Relaxed structures: Y2Si2O7

The amount of Ge in Y2Si2O7 was varied, by putting it in place of one O atom (site 3 of 3) in cells of 33, 22 and 11 atoms. In each cell the atoms and the lattice relaxed.

Ge substituting for O (site 3 of 3) in Y2Si2O7 (C2/m), 4.76% Ge, relaxed in HSE06 (our DFT code):
33
Lattice="-6.0291 0.0697 -4.6059 -4.5545 -4.7203 4.7657 -4.4729 4.3937 4.5264" pbc="T T T"
Si -4.973 -0.355 -2.191
Si -8.106 -0.218 -1.781
O -6.533 -0.82 -1.742
O -8.802 -1.522 -1.081
O -3.955 -0.586 -0.959
O -8.313 1.161 -0.95
Y -7.085 -2.744 -0.064
Y -10.439 1.795 -0.055
Y -7 2.8 -0.139
O -5.622 1.243 0.787
O -9.013 3.126 1.048
O -5.752 -1.424 1.196
O -2.678 -0.14 1.329
O -10.026 -0.027 1.315
Ge -9.363 -2.899 1.848
Si -6.014 0.055 1.835
O -7.577 0.139 2.262
Si -9.139 -0.089 2.66
O -5.119 0.125 3.181
O -5.209 3.19 3.201
O -12.271 -0.193 3.308
O -9.389 -1.577 3.418
O -6.03 -3.36 3.648
O -9.487 1.078 3.723
Y -4.827 -1.689 4.461
Y -8.003 -3.249 4.683
Y -8.179 2.331 5.103
O -6.858 -1.469 5.572
O -6.368 1.167 5.592
O -10.894 -0.228 5.846
Si -6.928 -0.109 6.452
O -8.498 0.409 6.632
Si -9.983 -0.16 7.185

Ge substituting for O (site 3 of 3) in Y2Si2O7 (C2/m), 4.76% Ge, relaxed in PBEsol (our DFT code):
33
Lattice="-6.0209 0.0699 -4.5898 -4.5422 -4.7031 4.7416 -4.4678 4.3927 4.5118" pbc="T T T"
Si -4.961 -0.346 -2.18
Si -8.1 -0.213 -1.775
O -6.522 -0.835 -1.716
O -8.802 -1.541 -1.097
O -3.922 -0.589 -0.955
O -8.312 1.162 -0.924
Y -7.069 -2.729 -0.079
Y -10.421 1.803 -0.054
Y -6.99 2.796 -0.141
O -5.607 1.246 0.765
O -8.993 3.136 1.031
O -5.742 -1.435 1.2
O -2.67 -0.122 1.309
O -10.027 -0.027 1.303
Ge -9.326 -2.868 1.847
Si -5.996 0.06 1.827
O -7.564 0.16 2.259
Si -9.132 -0.07 2.654
O -5.085 0.13 3.173
O -5.217 3.163 3.17
O -12.243 -0.184 3.302
O -9.388 -1.558 3.435
O -6.017 -3.35 3.641
O -9.475 1.112 3.714
Y -4.819 -1.689 4.438
Y -7.998 -3.223 4.642
Y -8.16 2.345 5.103
O -6.836 -1.468 5.535
O -6.344 1.189 5.565
O -10.902 -0.194 5.804
Si -6.906 -0.101 6.419
O -8.486 0.422 6.589
Si -9.977 -0.15 7.145

Ge substituting for O (site 3 of 3) in Y2Si2O7 (C2/m), 4.76% Ge, relaxed in r2SCAN (our DFT code):
33
Lattice="-6.0422 0.0716 -4.6028 -4.5545 -4.7275 4.7515 -4.4739 4.3988 4.5104" pbc="T T T"
Si -4.98 -0.352 -2.188
Si -8.114 -0.22 -1.791
O -6.539 -0.829 -1.739
O -8.823 -1.534 -1.115
O -3.955 -0.586 -0.961
O -8.326 1.151 -0.948
Y -7.005 2.799 -0.156
Y -7.097 -2.747 -0.072
Y -10.45 1.803 -0.06
O -5.629 1.238 0.773
O -9.017 3.139 1.032
O -5.76 -1.431 1.201
O -2.66 -0.131 1.312
O -10.033 -0.028 1.302
Ge -9.384 -2.905 1.838
Si -6.019 0.055 1.828
O -7.582 0.144 2.258
Si -9.147 -0.083 2.648
O -5.113 0.131 3.167
O -5.22 3.186 3.175
O -12.289 -0.196 3.29
O -9.4 -1.571 3.411
O -6.039 -3.37 3.633
O -9.496 1.087 3.708
Y -4.829 -1.697 4.439
Y -8.015 -3.244 4.661
Y -8.176 2.339 5.092
O -6.863 -1.469 5.549
O -6.363 1.167 5.579
O -10.908 -0.223 5.816
Si -6.934 -0.11 6.432
O -8.506 0.408 6.607
Si -9.993 -0.163 7.153

Ge substituting for O (site 3 of 3) in Y2Si2O7 (C2/m), 7.14% Ge, relaxed in HSE06 (our DFT code):
22
Lattice="-6.9023 0.0074 0.1409 2.3946 -4.6413 4.7284 2.391 4.5196 4.6165" pbc="T T T"
O -3.09 0.254 1.402
Ge -4.618 1.635 1.819
Si 0.911 -0.281 2.043
O -0.721 -0.527 2.36
Si -2.238 -0.002 2.788
O 1.55 -0.424 3.536
O -2.743 -1.339 3.559
O 1.124 -3.289 3.696
O 0.964 3.256 3.651
O -2.243 1.272 3.765
Y -0.902 -2.495 4.117
Y 2.322 1.596 4.552
Y -1.093 2.912 4.697
Y 2.443 -1.883 4.791
O 0.29 -1.4 5.736
O 0.29 1.323 5.731
O -3.182 3.043 5.767
O 2.933 -0.092 6.03
Si -0.018 -0.05 6.6
O -1.562 -0.032 7.129
Si 3.775 -0.106 7.423
O 0.836 -0.009 8.001

Ge substituting for O (site 3 of 3) in Y2Si2O7 (C2/m), 7.14% Ge, relaxed in PBEsol (our DFT code):
22
Lattice="-6.8907 0.0064 0.1422 2.3884 -4.5954 4.6945 2.3867 4.5084 4.6155" pbc="T T T"
O -3.082 0.294 1.367
Si 0.91 -0.243 2.029
O -0.727 -0.536 2.368
Si -2.253 0.012 2.775
O -2.774 -1.348 3.516
O 1.56 -0.38 3.531
O 1.119 -3.245 3.663
O 0.96 3.234 3.671
O -2.261 1.279 3.779
Y -0.907 -2.47 4.075
Y 2.328 1.61 4.544
Y -1.088 2.896 4.717
Y 2.433 -1.871 4.775
O 0.289 -1.403 5.705
O 0.306 1.339 5.709
O -3.163 3.052 5.758
O 2.911 -0.077 6
Ge -2.209 -2.913 6.515
Si -0.005 -0.043 6.574
O -1.557 -0.008 7.101
Si 3.762 -0.084 7.395
O 0.849 -0.001 7.983

Ge substituting for O (site 3 of 3) in Y2Si2O7 (C2/m), 7.14% Ge, relaxed in r2SCAN (our DFT code):
22
Lattice="-6.9098 0.0141 0.1464 2.3973 -4.6378 4.6933 2.3854 4.5375 4.6073" pbc="T T T"
O -3.093 0.299 1.384
Ge -4.632 1.655 1.796
Si 0.905 -0.266 2.025
O -0.73 -0.514 2.338
Si -2.245 0.02 2.771
O -2.771 -1.33 3.509
O 1.544 -0.4 3.52
O 1.123 -3.28 3.661
O 0.967 3.281 3.674
O -2.249 1.281 3.767
Y -0.916 -2.499 4.066
Y 2.329 1.61 4.531
Y -1.088 2.916 4.72
Y 2.437 -1.88 4.769
O 0.276 -1.395 5.701
O 0.305 1.333 5.728
O -3.184 3.068 5.764
O 2.933 -0.087 6.004
Si -0.022 -0.05 6.576
O -1.567 -0.006 7.105
Si 3.777 -0.089 7.396
O 0.836 -0.019 7.975

Ge substituting for O (site 3 of 3) in Y2Si2O7 (C2/m), 14.3% Ge, relaxed in HSE06 (our DFT code):
11
Lattice="0.8146 0.5894 -4.7449 -3.5153 -4.8216 0.4535 -3.6716 4.9376 -0.7376" pbc="T T T"
O -4.937 -0.74 -3.871
Ge -4.998 2.315 -3.786
O -1.636 0.182 -3.523
Si -5.277 0.313 -2.67
O -3.217 4.711 -2.46
Si -1.15 0.123 -2.012
O -1.702 -1.33 -1.362
O -4.247 0.218 -1.396
O -1.512 1.529 -1.288
Y -3.583 2.379 -1.027
Y -3.682 -1.531 -0.114

Ge substituting for O (site 3 of 3) in Y2Si2O7 (C2/m), 14.3% Ge, relaxed in PBEsol (our DFT code):
11
Lattice="0.7861 0.5867 -4.7254 -3.4938 -4.7872 0.4356 -3.6566 4.9034 -0.7554" pbc="T T T"
O -4.936 -0.751 -3.868
Ge -5.003 2.292 -3.824
O -1.564 0.164 -3.564
Si -5.266 0.319 -2.664
O -3.214 4.636 -2.393
Si -1.151 0.122 -2.02
O -1.741 -1.334 -1.388
O -4.209 0.239 -1.396
O -1.52 1.545 -1.316
Y -3.591 2.409 -1.057
Y -3.676 -1.517 -0.128

Ge substituting for O (site 3 of 3) in Y2Si2O7 (C2/m), 14.3% Ge, relaxed in r2SCAN (our DFT code):
11
Lattice="0.8 0.5786 -4.739 -3.5096 -4.8091 0.4337 -3.6731 4.9271 -0.7383" pbc="T T T"
O -4.946 -0.754 -3.867
Ge -5.013 2.292 -3.801
O -1.6 0.182 -3.55
Si -5.282 0.307 -2.67
O -3.227 4.686 -2.43
Si -1.153 0.124 -2.024
O -1.723 -1.329 -1.387
O -4.246 0.221 -1.4
O -1.521 1.53 -1.302
Y -3.595 2.396 -1.032
Y -3.68 -1.532 -0.123

Ge substituting for O (site 3 of 3) in Y2Si2O7 (C2/m), 14.3% Ge, relaxed in LDA (Quantum ESPRESSO):
11
Lattice="0.7613 0.5815 -4.6711 -3.4564 -4.7439 0.4187 -3.6163 4.8551 -0.7599" pbc="T T T"
O -4.898 -0.753 -3.831
Ge -4.973 2.258 -3.803
O -1.503 0.148 -3.556
Si -5.218 0.313 -2.636
O -3.188 4.576 -2.344
Si -1.143 0.123 -2.008
O -1.746 -1.325 -1.403
O -4.158 0.244 -1.387
O -1.516 1.541 -1.324
Y -3.569 2.412 -1.052
Y -3.641 -1.508 -0.142

Ge substituting for O (site 3 of 3) in Y2Si2O7 (C2/m), 14.3% Ge, relaxed in r2SCAN+D3(BJ)-ATM (our DFT code):
11
Lattice="0.7883 0.5707 -4.722 -3.4975 -4.7868 0.4202 -3.6666 4.9066 -0.7379" pbc="T T T"
O -4.94 -0.765 -3.852
Ge -5.011 2.275 -3.8
O -1.572 0.183 -3.56
Si -5.275 0.302 -2.663
O -3.228 4.656 -2.402
Si -1.153 0.124 -2.028
O -1.735 -1.328 -1.404
O -4.236 0.224 -1.397
O -1.523 1.53 -1.311
Y -3.594 2.4 -1.033
Y -3.672 -1.527 -0.127
